Crystal record: NbFeP (Pnma)

The starting structure is Materials Project mp-1102980.

Method
VASP relaxed the atoms and the lattice in PBE, with PBE PAW potentials (P, Fe_pv, Nb_pv), a 520 eV cutoff, Gaussian smearing of 0.1 eV and 4×7×4 k-points along the computed cell's own vectors. The spins are collinear and spin–orbit coupling is left out, so no moment has an orbital part. An atom's moment is the part within a sphere round it, so the atoms' moments needn't add up to the cell's.

Computing times, on virtual CPUs of a shared server
Method | k-points | Work | Runs | Total CPU time
PBE (VASP) | 4×7×4 | 1 cell of 12 atoms, relaxed | 6 | 3.7 h
A total includes any relaxation, mostly from another method's geometry, and further runs for band edges, spin states, other properties or references, whose cells and meshes can differ.

The PBE formation energy is against the pure elements, each relaxed by the same method, and has no fitted corrections. In a test on known compounds, such values lay typically 0.05 eV per atom from measured enthalpies, and over 0.18 in one case of ten. It doesn't show whether the crystal is stable against other compounds.

Structure
The crystal is orthorhombic, Pnma (No. 62), with a = 6.155 Å, b = 3.598 Å, c = 6.966 Å. These and the sites are of the conventional cell, and the computed one has 12 atoms.

Element | Site | Position | Spin moment in PBE (μB)
P | 4c | 0.2787, 1/4, 0.3816 | 0.00
Fe | 4c | 0.1414, 1/4, 0.0620 | 0.00
Nb | 4c | 0.0219, 1/4, 0.6764 | 0.00

Results
Property | Method and value
Net spin moment of the 12-atom cell | PBE gives 0.00 μB
Formation energy | PBE gives −0.893 eV/atom
Volume | PBE gives 12.86 Å³ per atom

In PBE the state given has no atom with a moment of 0.1 μB or more, and no gap or one of under 0.1 eV. Its spins started with sizes of 3 μB on Fe. The crystal was first relaxed from a start with parallel spins, and two other patterns of signs were then tried at that geometry. Both ended with much the same moments as the first. An order that wasn't tried may lie lower. The relaxation kept the symmetry of the atoms and their starting spins. Any distortions of under 0.02 Å were then averaged out.